Co8InGeAl6 (Fmmm)

This crystal was built from Co4GaAl3 (Pmmm) by replacing 50% of the Ga by In in an ordered pattern, then replacing Ga by Ge.

How was it computed?
VASP relaxed the cell in PBEsol, with PBE PAW potentials (Al, Co, Ge_d, In_d), a 500 eV cutoff, Gaussian smearing of 0.1 eV. That geometry also served for r2SCAN (VASP). A copy was also relaxed with the machine-learned potential MACE-MPA-0.

Computing times, on virtual CPUs of a shared Intel Xeon server
Method | k-points | One run
PBEsol (VASP) | 7×7×7 | 3.9 min on 16 CPUs
r2SCAN (VASP) | 7×7×7 | 25 min on 16 CPUs
MACE-MPA-0 | n/a | under 1 s on 1 CPU
One run is the wall time to compute the 16-atom cell from scratch, at fixed geometry with those k-points, plus any analysis of its bands, orbitals and charges, which differs between methods.

Bulk Co8InGeAl6 was computed with parallel spins. At its relaxed geometry under PBEsol, one antiparallel start ends about 15 meV per magnetic atom higher, and no other order was tried.

Where are the atoms?
The crystal is orthorhombic (Fmmm). Its primitive cell in POSCAR format:
Co8InGeAl6
1.0
-2.8898 4.0409 0
-2.8898 -4.0409 0
2.8898 0 8.0517
Al Co In Ge
6 8 1 1
Direct
0.2485 0.7485 0.4971
0.7515 0.2515 0.5029
0.8799 0.8761 0.2561
0.3761 0.3799 0.2561
0.1201 0.1239 0.7439
0.6239 0.6201 0.7439
0 0 0
0.5 0.5 0
0.25 0.25 0.5
0.75 0.75 0.5
0.3885 0.8885 0.2543
0.8657 0.3657 0.2543
0.6115 0.1115 0.7457
0.1343 0.6343 0.7457
0 0.5 0
0.5 0 0

What does the calculation predict?
Property | Method and value
Formation energy (eV/atom) | PBEsol gives −0.446, MACE-MPA-0 gives −0.417
Spin moment per atom (μB) | PBEsol gives 0.10, r2SCAN gives 0.20
Volume per atom (Å³) | PBEsol gives 11.75, MACE-MPA-0 gives 12.07
Bulk modulus (GPa) | MACE-MPA-0 gives 180

It has no band gap in PBEsol, and the states at the Fermi level are mainly Co d.

What is known of its stability?
At 0 K, MACE-MPA-0 finds no imaginary vibration in a supercell of 64 atoms.